Monoclinic FeNiV2O8 from first principles

The starting structure is that of NiMoO4 (C2/m), with the Ni on one of its sites replaced by Fe, and Mo replaced by V.

VASP relaxed the atoms and the lattice in PBE+U, with PBE PAW potentials (O, V_pv, Fe_pv, Ni_pv), a 520 eV cutoff, Gaussian smearing of 0.05 eV, U = 3.25 eV on V d, U = 5.3 eV on Fe d, U = 6.2 eV on Ni d and 4×4×3 k-points along the computed cell's own vectors. r2SCAN was run once at that geometry, with no U, from the same starting spins. The spins are collinear and spin–orbit coupling is left out, so no moment has an orbital part. An atom's moment is the part within a sphere round it, so the atoms' moments needn't add up to the cell's. In a test, such moments on V to Ni lay typically 0.2 to 0.4 μB from measured ordered moments. In a test, a search of spin orders like the one below ended with antiparallel spins for three in four known antiferromagnets, and with parallel ones for seven in eight ferromagnets.

Computing times, on virtual CPUs of a shared Intel Xeon server
Method | k-points | Work | Runs | Total CPU time
PBE+U (VASP) | 4×4×3 | 1 cell of 24 atoms, relaxed | 16 | 39 h
r2SCAN (VASP) | 4×4×3 | 1 cell of 24 atoms, fixed geometry | 1 | 1.7 h
A total includes any relaxation, mostly from another method's geometry, and further runs for band edges, spin states, other properties or references, whose cells and meshes can differ.

In a metal, r2SCAN tends to overstate moments. The PBE+U formation energy is against the pure elements, each relaxed by the same method but with no U on V, Fe or Ni. It includes the fitted corrections of Wang et al. (2021) that the Materials Project uses: −0.687 eV for each O, −1.700 eV for each V, −2.256 eV for each Fe and −2.541 eV for each Ni. In a test on known compounds, such values lay typically 0.05 eV per atom from measured enthalpies, and over 0.18 in one case of ten. It doesn't show whether the crystal is stable against other compounds.

The crystal is monoclinic (C2/m). Its 24-atom cell in fractional coordinates:
a, b, c = 6.419, 6.419, 7.613 Å; α, β, γ = 107.14°, 107.14°, 84.75°
O 0.6515 0.3451 0.7559
O 0.6549 0.3485 0.2441
O 0.3485 0.6549 0.2441
O 0.3451 0.6515 0.7559
O 0.0096 0.6828 0.9272
O 0.3172 0.9904 0.0728
O 0.9904 0.3172 0.0728
O 0.6828 0.0096 0.9272
O 0.9894 0.6789 0.4121
O 0.3211 0.0106 0.5879
O 0.0106 0.3211 0.5879
O 0.6789 0.9894 0.4121
O 0.6505 0.6505 0.5624
O 0.3495 0.3495 0.4376
O 0.6424 0.6424 0.0842
O 0.3576 0.3576 0.9158
V 0.7142 0.7142 0.3562
V 0.2858 0.2858 0.6438
V 0.2809 0.7191 0
V 0.7191 0.2809 0
Fe 0.3067 0.6933 0.5
Fe 0.6933 0.3067 0.5
Ni 0.6874 0.6874 0.8471
Ni 0.3126 0.3126 0.1529

Spin moments in μB, in the same order of atoms:
PBE+U: −0.02 −0.02 −0.02 −0.02 −0.11 −0.11 −0.11 −0.11 0.02 0.02 0.02 0.02 0.10 0.10 −0.24 −0.24 0.24 0.24 0.21 0.21 4.26 4.26 1.70 1.70
r2SCAN: 0.04 0.04 0.04 0.04 −0.01 −0.01 −0.01 −0.01 0.08 0.08 0.08 0.08 0.16 0.16 −0.16 −0.16 0.20 0.20 0.14 0.14 3.99 3.99 1.37 1.37

Net spin moment of the 24-atom cell: PBE+U gives 12.00 μB, r2SCAN gives 12.00 μB
Formation energy: PBE+U gives −1.863 eV/atom
Volume: PBE+U gives 11.94 Å³ per atom

In PBE+U the state given has parallel spins, and no gap or one of under 0.1 eV. Its spins started with sizes of 3 μB on V, 5 μB on Fe and 3 μB on Ni. The crystal was first relaxed from a start with parallel spins, and two other patterns of signs were then tried at that geometry. The first state is the one given. The nearest other had antiparallel spins that cancel, and lay 39 meV per atom of Fe or Ni above it. An order that wasn't tried may lie lower. The relaxation kept the symmetry of the atoms and their starting spins. Any distortions of under 0.02 Å were then averaged out.